Crystal record: Ca2Pd9Sb4 (P-3m1)

The starting structure is a calculated one from the Alexandria database (agm005646836).

How was it computed?
Structure relaxed by r2SCAN in our DFT code. Relaxed separately: PBEsol (our DFT code), the machine-learned potential PET-MAD-S 1.6 and the hybrid HSEsol (our DFT code).

Computing times, on virtual CPUs of a shared AMD EPYC server
Method | k-points | One run
r2SCAN (our DFT code) | 8×8×2 | 59 s on 2 CPUs
r2SCAN (VASP) | 8×8×2 | not given
PBEsol (our DFT code) | 8×8×2 | 51 s on 1 CPU
OFR2 (VASP) | 8×8×2 | not given
r2SCAN+SOC (our DFT code) | 8×8×2 | 2.3 min on 4 CPUs
HSEsol (our DFT code) | 8×8×2 | 57 s on 12 CPUs
HSE06 (our DFT code) | 8×8×2 | 93 s on 12 CPUs
PET-MAD-S 1.6 | n/a | under 1 s on 1 CPU
One run is the wall time to compute the 15-atom cell from scratch, at fixed geometry with those k-points, plus any analysis of its bands, orbitals and charges, which differs between methods.

HSEsol tends to make a metal's bands too wide and its moments too large, so a GGA is often nearer to measurement. HSEsol is HSE06's screened hybrid on PBEsol in place of PBE. The density of states is a broadened average over interpolated bands, and can be 20% or more from the value at the Fermi level itself. The k-mesh alone can make changes of about 3% in the density of states, so its trend here is hardly resolved.

What does the calculation predict?
Method | Formation energy (eV/atom) | Bulk modulus (GPa) | Density of states within 0.4 eV of E_F (states/eV per atom)
r2SCAN | −0.594 | n/a | 0.45
PBEsol | −0.570 | 106 | 0.47
PET-MAD-S 1.6 | −0.591 | 97 | n/a
HSEsol | n/a | n/a | 0.35

What is known of its stability?
At 0 K, PBEsol finds no imaginary vibration at the zone centre, though PET-MAD-S 1.6 finds it unstable, with imaginary vibration in a supercell of 60 atoms (down to 41i cm⁻¹).

Where are the atoms?
The crystal is trigonal (P-3m1). Its primitive cell in extended XYZ format, in Å:
15
Lattice="4.5068 0 0 -2.2534 3.903 0 0 0 16.2914" pbc="T T T"
Ca 0 2.602 4.152
Ca 2.253 1.301 12.139
Pd 0 0 0
Pd 0 0 2.732
Pd 0 0 13.56
Pd 0 0 5.761
Pd 0 0 10.53
Pd 0 2.602 1.003
Pd 2.253 1.301 15.288
Pd 0 2.602 7.31
Pd 2.253 1.301 8.982
Sb 0 2.602 9.949
Sb 2.253 1.301 6.342
Sb 0 2.602 14.485
Sb 2.253 1.301 1.806